Sb2Fe2P3Cl3 (Pmm2)

The starting structure is that of BiFeO3 (P4mm), with O replaced by equal parts of P and Cl and Bi replaced by Sb in one ordered arrangement.

VASP relaxed the cell in PBEsol, with PBE PAW potentials (P, Cl, Fe, Sb), a 500 eV cutoff, Gaussian smearing of 0.1 eV. That geometry also served for rSCAN (VASP). A copy was also relaxed with the machine-learned potential SevenNet-l3i5.

Computing times, on virtual CPUs of a shared server
Method | k-points | One run
PBEsol (VASP) | 9×4×5 | 5.6 min on 2 CPUs
rSCAN (VASP) | 9×4×5 | 6.7 min on 6 CPUs
SevenNet-l3i5 | n/a | under 1 s on 1 CPU
One run is the wall time to compute the 10-atom cell from scratch, at fixed geometry with those k-points, plus any analysis of its bands, orbitals and charges, which differs between methods.

A machine-learned potential finds that this structure, once disturbed, distorts and gains at least 148 meV per atom. The density of states is a broadened average over interpolated bands, and can be 20% or more from the value at the Fermi level itself. The formation energy's elemental references include orthorhombic P. The spins were started parallel, and another order may lie lower.

data_Sb2Fe2P3Cl3
_symmetry_space_group_name_H-M 'Pmm2'
_symmetry_Int_Tables_number 25
_cell_length_a 3.333
_cell_length_b 8.751
_cell_length_c 6.744
_cell_angle_alpha 90
_cell_angle_beta 90
_cell_angle_gamma 90
loop_
_atom_site_label
_atom_site_fract_x
_atom_site_fract_y
_atom_site_fract_z
P1 0 0 0.1948
P2 0.5 0 0.7482
P3 0 0.5 0.1573
Cl1 0 0.247 0.4917
Cl2 0.5 0.5 0.7338
Fe1 0 0 0.5379
Fe2 0 0.5 0.4874
Sb1 0.5 0.2078 0.0366

Method | Formation energy (eV/atom) | Spin moment per atom (μB) | Volume per atom (Å³) | Density of states at E_F (states/eV per atom)
PBEsol | −0.064 | 0.44 | 19.67 | 0.60
SevenNet-l3i5 | −0.093 | n/a | 21.73 | n/a
rSCAN | n/a | 0.54 | n/a | 0.50

It has no band gap in PBEsol.

At 0 K, SevenNet-l3i5 finds it unstable, with imaginary vibration at the zone centre (down to 84i cm⁻¹).